ScGaAlN3 (Cmmm)

This crystal was built from ScInAlN3 (I4mm; itself made from ScN by substitution) by replacing In by Ga, then rearranging the Sc and Ga atoms into a pattern of space group Cmmm.

Method
The geometry is from PBE (VASP, 520 eV cutoff) under symmetry constraints. Values from the machine-learned potential SevenNet-l3i5 follow a separate relaxation.

Computing times, on virtual CPUs of a shared server
Method | k-points | One run
PBE (VASP) | 6×5×5 | 3.3 min on 1 CPU
SevenNet-l3i5 | n/a | 1.2 s on 1 CPU
One run is the wall time to compute the 12-atom cell from scratch, at fixed geometry with those k-points, plus any analysis of its bands, orbitals and charges, which differs between methods.

Properties
Band gap (eV): PBE gives 0.40
Formation energy (eV/atom): PBE gives −0.925, SevenNet-l3i5 gives −0.987
Volume per atom (Å³): PBE gives 10.07, SevenNet-l3i5 gives 10.08
Bulk modulus (GPa): SevenNet-l3i5 gives 215
Harmonic-mean electron mass (m_e): PBE gives 0.244
Harmonic-mean hole mass (m_e): PBE gives 0.36

In PBE the gap is indirect; the valence edge is mainly N p; the conduction edge is mainly Ga s.

Stability
At 0 K, SevenNet-l3i5 finds it unstable, with imaginary vibration at the zone centre (down to 31i cm⁻¹). In PBE another ordering, of space group I4mm, lies 33 meV/atom lower.

Structure
The crystal is orthorhombic (Cmmm). Its primitive cell in extended XYZ format, in Å:
12
Lattice="-3.068 -3.068 0 -3.0765 3.0765 0 1.5383 -1.5383 -6.4038" pbc="T T T"
N 0 0 -2.269
N -3.072 0.004 -2.219
N -1.538 1.538 -4.294
N -1.534 -1.534 -4.294
N 0 0 -6.319
N -3.072 0.004 -6.37
Al 0 0 -4.294
Al -3.072 0.004 -4.294
Sc -1.538 1.538 -2.18
Sc 0 0 -0.004
Ga -1.534 -1.534 -2.193
Ga -1.534 -1.534 -6.395

Sc has 6 N at 2.11 to 2.26 Å; Al has 6 N at 2.02 to 2.18 Å; Ga has 6 N at 2.10 to 2.23 Å.